Orthorhombic Pd4Cu2InSn from first principles

Pd4Cu2InSn was built from Pd2CuIn (I4/mmm) by replacing 50% of the In by Sn in an ordered pattern.

Method
Structure relaxed by r2SCAN in our DFT code. Relaxed separately: the hybrid HSE06 (our DFT code) and PBEsol (our DFT code).

Computing times, on virtual CPUs of a shared Intel Xeon server
Method | k-points | One run
r2SCAN (our DFT code) | 8×8×6 | 2.2 min on 1 CPU
PBEsol (our DFT code) | 8×8×6 | 82 s on 1 CPU
LAK (VASP) | 8×8×6 | not given
mBEEF (VASP) | 8×8×6 | not given
HSE06 (our DFT code) | 7×7×5 | 69 s on 6 CPUs
RPA@r2SCAN (VASP) | n/a | not given
One run is the wall time to compute the 8-atom cell from scratch, at fixed geometry with those k-points, plus any analysis of its bands, orbitals and charges, which differs between methods. The RPA's time for a cell covers about twenty starts of its program, on the primitive cell and several k-meshes, which count as one run.

HSE06 tends to make a metal's bands too wide and its moments too large, so a GGA is often nearer to measurement. The density of states is a broadened average over interpolated bands, and can be 20% or more from the value at the Fermi level itself.

Structure
Orthorhombic, Cmmm (No. 65), with a = 5.771 Å, b = 7.361 Å, c = 5.750 Å
Cu 2a (0, 0, 0), 2c (0, 1/2, 1/2)
Pd 8m (1/4, 1/4, 0.249)
Sn 2b (0, 1/2, 0)
In 2d (0, 0, 1/2)

Properties
Formation energy (eV/atom): r2SCAN gives −0.424, HSE06 gives −0.586, PBEsol gives −0.429
Volume per atom (Å³): r2SCAN gives 15.27, HSE06 gives 15.37, PBEsol gives 14.98
Bulk modulus (GPa): HSE06 gives 148, PBEsol gives 166
Density of states within 0.4 eV of E_F (states/eV per atom): r2SCAN gives 0.31, HSE06 gives 0.26, PBEsol gives 0.31
Shear modulus (GPa): HSE06 gives 50, PBEsol gives 54
Debye temperature from elasticity (K): HSE06 gives 293, PBEsol gives 303

It has no band gap in r2SCAN. It has none in HSE06 either. The machine-learned potential SevenNet-0 disagrees on the shear modulus, giving 26 GPa.

Stability
At 0 K, r2SCAN finds no imaginary vibration at the zone centre, though the machine-learned potential SevenNet-0 finds a vibration that is very soft or unstable. Its r2SCAN energy of mixing from Pd2CuIn and Pd2CuSn in the I4/mmm structure is −4 meV/atom. The RPA's numerical error is about 5 meV per atom in a crystal with a clear gap and 15 in one without, or at times three times that, so it doesn't resolve smaller differences. In RPA@r2SCAN (VASP), at the r2SCAN geometry, this crystal's formation energy from the elements is −0.495 eV/atom, and its energy of mixing from Pd2CuIn and Pd2CuSn in the I4/mmm structure is −2.9 meV/atom.